Relaxed structures: Ga2Al2NP3

Films of Ga2Al2NP3 with (010) faces were cut to different thicknesses. Each has the bulk's composition, and bare surfaces. Indices refer to the conventional cell of the ordered crystal (Cm). The in-plane lattice was held at the bulk's, and all atoms relaxed.

Ga2Al2NP3 (Cm), relaxed in r2SCAN+SOC:
{"group": "Cm", "cell": {"a": 12.205, "b": 3.663, "c": 6.368, "beta": 100.49}, "sites": [["Al", "2a", 0.2363, 0, 0.7064], ["Al", "2a", 0.243, 0.5, 0.2912], ["Ga", "2a", 0.0249, 0.5, 0.5075], ["Ga", "2a", 0.4932, 0.5, 0.9993], ["N", "2a", 0.1917, 0.5, 0.5623], ["P", "2a", 0.188, 0, 0.0619], ["P", "2a", 0.4319, 0, 0.7951], ["P", "2a", 0.441, 0.5, 0.3262]]}

The (010) surface of Ga2Al2NP3 (Cm), 3.7 Å film, relaxed in HSE06:
16
Lattice="6.3688 0.006 0 -2.2385 12.0083 0 0 0 14.8289" pbc="T T F"
P 5.416 3.89 5.92
P 3.246 7.11 6.176
P 1.277 0.643 6.252
Al 0.932 2.884 6.829
Ga 5.123 5.97 6.914
N 1.16 9.861 7.341
Al 3.869 3 7.357
Ga 1.952 5.699 7.426
Ga 0.832 11.703 7.402
N 2.28 3.857 7.488
Al 2.75 9.004 7.472
Ga 4.004 11.974 7.915
Al -0.187 8.888 8
P 0.158 6.647 8.577
P 4.366 1.105 8.652
P 4.297 9.895 8.909

The (010) surface of Ga2Al2NP3 (Cm), 3.7 Å film, relaxed in PBEsol:
16
Lattice="6.3559 -0.0001 0 -2.2455 11.9736 0 0 0 14.8289" pbc="T T F"
P 5.397 3.883 5.905
P 1.288 0.643 6.233
P 3.251 7.08 6.174
Al 0.903 2.869 6.862
Ga 5.114 5.938 6.942
N 1.139 9.831 7.307
Al 3.854 2.981 7.351
Ga 1.946 5.688 7.429
Ga 0.824 11.675 7.4
N 2.262 3.844 7.522
Al 2.731 8.967 7.478
Ga 3.991 11.925 7.887
Al -0.22 8.856 7.967
P 0.165 6.63 8.596
P 4.374 1.093 8.655
P 4.275 9.87 8.923

The (010) surface of Ga2Al2NP3 (Cm), 3.7 Å film, relaxed in r2SCAN:
16
Lattice="6.3676 0.0071 0 -2.2361 11.9985 0 0 0 14.8289" pbc="T T F"
P 5.416 3.891 5.921
P 3.249 7.1 6.185
P 1.275 0.64 6.259
Al 0.931 2.882 6.831
Ga 5.124 5.963 6.915
N 1.161 9.854 7.334
Al 3.872 3.002 7.359
Ga 1.952 5.697 7.429
Ga 0.834 11.697 7.4
N 2.279 3.854 7.495
Al 2.754 9.001 7.47
Ga 4.006 11.962 7.914
Al -0.187 8.881 7.998
P 4.367 1.101 8.644
P 0.157 6.639 8.57
P 4.298 9.89 8.908

The (010) surface of Ga2Al2NP3 (Cm), 3.7 Å film, relaxed in r2SCAN+SOC:
16
Lattice="6.3675 0.0071 0 -2.2359 11.9981 0 0 0 14.8289" pbc="T T F"
P 5.416 3.891 5.921
P 3.249 7.1 6.185
P 1.275 0.64 6.259
Al 0.931 2.882 6.831
Ga 5.124 5.963 6.915
N 1.161 9.853 7.334
Al 3.872 3.002 7.359
Ga 1.952 5.697 7.429
Ga 0.834 11.696 7.4
N 2.279 3.854 7.495
Al 2.754 9.001 7.47
Ga 4.006 11.962 7.914
Al -0.187 8.881 7.998
P 4.367 1.101 8.644
P 0.157 6.639 8.57
P 4.298 9.89 8.908

The (010) surface of Ga2Al2NP3 (Cm), 5.5 Å film, relaxed in HSE06:
24
Lattice="6.3688 0.006 0 -2.2385 12.0083 0 0 0 16.6577" pbc="T T F"
P 1.192 0.803 6.168
P 2.895 6.689 6.183
P 5.318 3.725 6.281
Ga 5.014 5.952 6.692
Al 2.685 8.946 6.793
N 1.127 9.845 6.804
Ga 0.887 11.698 6.752
Al 1.116 3.022 6.916
Ga 0.258 0.189 8.329
P 4.389 0.88 8.329
Al 4.104 3.225 8.329
N 2.189 3.752 8.329
Ga 2.146 5.829 8.329
P 0.038 6.87 8.329
Al 0.216 9.24 8.329
P 4.279 9.829 8.329
Al 1.116 3.022 9.742
Al 2.685 8.946 9.865
N 1.127 9.845 9.854
Ga 0.887 11.698 9.906
Ga 5.014 5.952 9.965
P 5.318 3.725 10.377
P 1.192 0.803 10.49
P 2.895 6.689 10.474

The (010) surface of Ga2Al2NP3 (Cm), 5.5 Å film, relaxed in PBEsol:
24
Lattice="6.3559 -0.0001 0 -2.2455 11.9736 0 0 0 16.6577" pbc="T T F"
P 1.186 0.793 6.16
P 2.87 6.645 6.18
P 5.295 3.7 6.265
Ga 4.991 5.922 6.706
Al 2.668 8.906 6.802
N 1.104 9.814 6.786
Ga 0.878 11.672 6.759
Al 1.11 3.016 6.916
Ga 0.281 0.206 8.329
P 4.395 0.885 8.329
Al 4.104 3.232 8.329
N 2.191 3.746 8.329
Ga 2.147 5.81 8.329
P 0.037 6.847 8.329
Al 0.207 9.219 8.329
P 4.265 9.806 8.329
Al 1.11 3.016 9.741
Al 2.668 8.906 9.855
N 1.104 9.814 9.872
Ga 0.878 11.672 9.898
Ga 4.991 5.922 9.952
P 5.295 3.7 10.393
P 1.186 0.793 10.498
P 2.87 6.645 10.477

The (010) surface of Ga2Al2NP3 (Cm), 5.5 Å film, relaxed in r2SCAN:
24
Lattice="6.3676 0.0071 0 -2.2361 11.9985 0 0 0 16.6577" pbc="T T F"
P 1.198 0.798 6.171
P 2.895 6.683 6.187
P 5.316 3.726 6.279
Ga 5.009 5.944 6.694
Al 2.688 8.943 6.788
N 1.124 9.836 6.803
Ga 0.893 11.691 6.755
Al 1.117 3.023 6.91
Ga 0.265 0.186 8.329
P 4.396 0.878 8.329
Al 4.104 3.224 8.329
N 2.189 3.749 8.329
Ga 2.139 5.832 8.329
P 0.029 6.861 8.329
Al 0.213 9.231 8.329
P 4.279 9.823 8.329
Al 1.117 3.023 9.747
Al 2.688 8.943 9.869
N 1.124 9.836 9.855
Ga 0.893 11.691 9.903
Ga 5.009 5.944 9.964
P 5.316 3.726 10.378
P 1.198 0.798 10.486
P 2.895 6.683 10.47

The (010) surface of Ga2Al2NP3 (Cm), 5.5 Å film, relaxed in r2SCAN+SOC:
24
Lattice="6.3675 0.0071 0 -2.2359 11.9981 0 0 0 16.6577" pbc="T T F"
P 1.198 0.798 6.171
P 2.895 6.683 6.187
P 5.316 3.725 6.279
Ga 5.008 5.944 6.694
Al 2.688 8.943 6.788
N 1.125 9.836 6.803
Ga 0.893 11.691 6.755
Al 1.118 3.023 6.91
Ga 0.265 0.187 8.329
P 4.396 0.878 8.329
Al 4.105 3.224 8.329
N 2.19 3.749 8.329
Ga 2.139 5.833 8.329
P 0.028 6.861 8.329
Al 0.213 9.231 8.329
P 4.28 9.824 8.329
Al 1.118 3.023 9.747
Al 2.688 8.943 9.869
N 1.125 9.836 9.854
Ga 0.893 11.691 9.903
Ga 5.008 5.944 9.964
P 5.316 3.725 10.378
P 1.198 0.798 10.486
P 2.895 6.683 10.47

The (010) surface of Ga2Al2NP3 (Cm), 7.3 Å film, relaxed in HSE06:
32
Lattice="6.3688 0.006 0 -2.2385 12.0083 0 0 0 18.4866" pbc="T T F"
P 1.156 0.796 6.093
P 2.944 6.705 6.078
P 5.304 3.739 6.283
Ga 5.014 5.973 6.771
Al 2.676 8.887 6.901
Ga 0.778 11.672 6.869
Al 1.03 2.952 7.028
N 1.151 9.845 7.01
Ga 0.106 0.113 8.112
Ga 2.158 5.792 8.143
Al 4.03 3.19 8.216
N 2.165 3.752 8.301
P 4.258 9.8 8.346
P 4.274 0.827 8.407
P 0.074 6.85 8.37
Al 0.226 9.219 8.462
Al 1.345 3.215 10.024
P 1.193 0.846 10.116
P 5.377 3.796 10.141
P 3.155 6.831 10.08
N 1.046 9.756 10.185
Al 2.911 9.194 10.271
Ga 1.039 11.796 10.344
Ga -1.013 6.117 10.374
N 2.27 3.841 11.476
Al -0.09 8.956 11.458
Al 3.796 2.883 11.585
Ga 1.897 5.668 11.618
Ga 3.895 11.978 11.716
P 4.185 9.743 12.203
P 4.064 0.701 12.408
P 0.036 6.801 12.393

The (010) surface of Ga2Al2NP3 (Cm), 7.3 Å film, relaxed in PBEsol:
32
Lattice="6.3559 -0.0001 0 -2.2455 11.9736 0 0 0 18.4866" pbc="T T F"
P 1.149 0.792 6.079
P 2.925 6.657 6.076
P 5.279 3.714 6.275
Ga 4.991 5.941 6.795
Al 2.661 8.843 6.905
Ga 0.763 11.649 6.876
Al 1.016 2.938 7.042
N 1.133 9.816 6.987
Ga 0.117 0.122 8.104
Ga 2.157 5.774 8.15
Al 4.023 3.187 8.225
N 2.159 3.743 8.313
P 4.245 9.772 8.341
P 4.274 0.826 8.412
P 0.075 6.828 8.378
Al 0.218 9.197 8.457
Al 1.34 3.21 10.029
P 1.198 0.841 10.109
P 5.368 3.786 10.145
P 3.151 6.813 10.074
N 1.037 9.73 10.174
Al 2.9 9.174 10.261
Ga 1.035 11.76 10.337
Ga -1.006 6.109 10.382
Al -0.107 8.925 11.445
N 2.255 3.829 11.5
Al 3.784 2.856 11.581
Ga 1.886 5.662 11.611
Ga 3.868 11.928 11.691
P 4.157 9.701 12.211
P 4.048 0.67 12.411
P 0.026 6.779 12.407

The (010) surface of Ga2Al2NP3 (Cm), 7.3 Å film, relaxed in r2SCAN:
32
Lattice="6.3676 0.0071 0 -2.2361 11.9985 0 0 0 18.4866" pbc="T T F"
P 1.156 0.792 6.102
P 2.945 6.697 6.088
P 5.304 3.739 6.286
Ga 5.012 5.965 6.77
Al 2.68 8.888 6.889
Ga 0.781 11.665 6.869
Al 1.035 2.955 7.02
N 1.147 9.836 7.003
Ga 0.11 0.112 8.119
Al 4.031 3.187 8.219
Ga 2.158 5.795 8.15
N 2.165 3.747 8.307
P 4.257 9.795 8.339
P 4.278 0.824 8.4
P 0.071 6.841 8.364
Al 0.222 9.21 8.457
Al 1.34 3.211 10.029
P 1.189 0.842 10.122
P 5.375 3.796 10.147
P 3.16 6.823 10.087
N 1.047 9.746 10.18
Al 2.913 9.187 10.268
Ga 1.04 11.794 10.336
Ga -1.008 6.112 10.368
N 2.265 3.837 11.483
Al -0.083 8.954 11.467
Al 3.798 2.889 11.598
Ga 1.899 5.666 11.618
Ga 3.894 11.965 11.717
P 4.186 9.738 12.2
P 4.063 0.698 12.399
P 0.038 6.791 12.385

The (010) surface of Ga2Al2NP3 (Cm), 7.3 Å film, relaxed in r2SCAN+SOC:
32
Lattice="6.3675 0.0071 0 -2.2359 11.9981 0 0 0 18.4866" pbc="T T F"
P 1.156 0.792 6.102
P 2.945 6.696 6.088
P 5.304 3.739 6.286
Ga 5.012 5.965 6.77
Al 2.68 8.887 6.889
Ga 0.781 11.665 6.868
Al 1.036 2.955 7.019
N 1.147 9.836 7.003
Ga 0.111 0.113 8.119
Al 4.032 3.188 8.219
Ga 2.158 5.795 8.151
N 2.165 3.747 8.307
P 4.257 9.795 8.339
P 4.278 0.824 8.399
P 0.071 6.841 8.364
Al 0.222 9.21 8.457
Al 1.34 3.211 10.029
P 1.189 0.842 10.123
P 5.375 3.796 10.148
P 3.16 6.823 10.087
N 1.047 9.746 10.18
Al 2.914 9.187 10.267
Ga 1.04 11.794 10.335
Ga -1.007 6.112 10.368
N 2.265 3.837 11.483
Al -0.082 8.954 11.467
Al 3.798 2.888 11.598
Ga 1.899 5.666 11.618
Ga 3.894 11.964 11.717
P 4.186 9.738 12.2
P 4.063 0.697 12.399
P 0.038 6.791 12.385

The (010) surface of Ga2Al2NP3 (Cm), 9.1 Å film, relaxed in PBEsol:
40
Lattice="6.3559 -0.0001 0 -2.2455 11.9736 0 0 0 20.3155" pbc="T T F"
P 1.141 0.809 6.12
P 2.86 6.612 6.112
P 5.298 3.686 6.292
Ga 4.954 5.909 6.73
Ga 0.751 11.618 6.824
Al 2.603 8.815 6.895
N 1.081 9.789 6.995
Al 1.015 2.928 7.15
Ga 0.14 0.13 8.164
Ga 2.113 5.762 8.212
P 4.298 0.828 8.285
Al 4.042 3.177 8.252
P 0.039 6.839 8.267
P 4.222 9.76 8.301
N 2.172 3.736 8.443
Al 0.179 9.191 8.498
P 1.215 0.839 10.158
Al 1.4 3.219 10.158
P 5.348 3.754 10.158
Ga -1.094 6.077 10.158
P 3.033 6.741 10.158
Al 2.851 9.15 10.158
N 1.018 9.753 10.158
Ga 1.071 11.778 10.158
Al 0.179 9.191 11.817
N 2.172 3.736 11.873
P 4.298 0.828 12.031
P 0.039 6.839 12.048
P 4.222 9.76 12.014
Al 4.042 3.177 12.063
Ga 2.113 5.762 12.103
Ga 0.14 0.13 12.151
Al 1.015 2.928 13.165
N 1.081 9.789 13.321
Al 2.603 8.815 13.42
Ga 0.751 11.618 13.491
Ga 4.954 5.909 13.586
P 5.298 3.686 14.024
P 1.141 0.809 14.195
P 2.86 6.612 14.203

The (010) surface of Ga2Al2NP3 (Cm), 9.1 Å film, relaxed in r2SCAN+SOC:
40
Lattice="6.3675 0.0071 0 -2.2359 11.9981 0 0 0 20.3155" pbc="T T F"
P 1.157 0.812 6.134
P 2.881 6.654 6.119
P 5.314 3.714 6.306
Ga 4.975 5.938 6.713
Ga 0.775 11.636 6.819
Al 2.63 8.862 6.877
N 1.105 9.809 7.011
Al 1.033 2.947 7.126
Ga 0.137 0.121 8.166
Ga 2.109 5.781 8.208
P 4.307 0.828 8.282
Al 4.045 3.177 8.253
P 0.031 6.851 8.27
P 4.242 9.785 8.3
N 2.171 3.74 8.436
Al 0.187 9.202 8.496
P 1.214 0.836 10.158
Al 1.395 3.219 10.158
P 5.347 3.771 10.158
Ga -1.1 6.083 10.158
P 3.04 6.751 10.158
Al 2.87 9.167 10.158
N 1.036 9.766 10.158
Ga 1.086 11.804 10.158
Al 0.187 9.202 11.82
N 2.171 3.74 11.879
P 4.307 0.828 12.034
P 0.031 6.851 12.046
P 4.242 9.785 12.015
Ga 0.137 0.121 12.15
Al 4.045 3.177 12.063
Ga 2.109 5.781 12.107
Al 1.033 2.947 13.189
N 1.105 9.809 13.305
Al 2.63 8.862 13.438
Ga 0.775 11.636 13.496
Ga 4.975 5.938 13.603
P 5.314 3.714 14.009
P 1.157 0.812 14.182
P 2.881 6.654 14.196
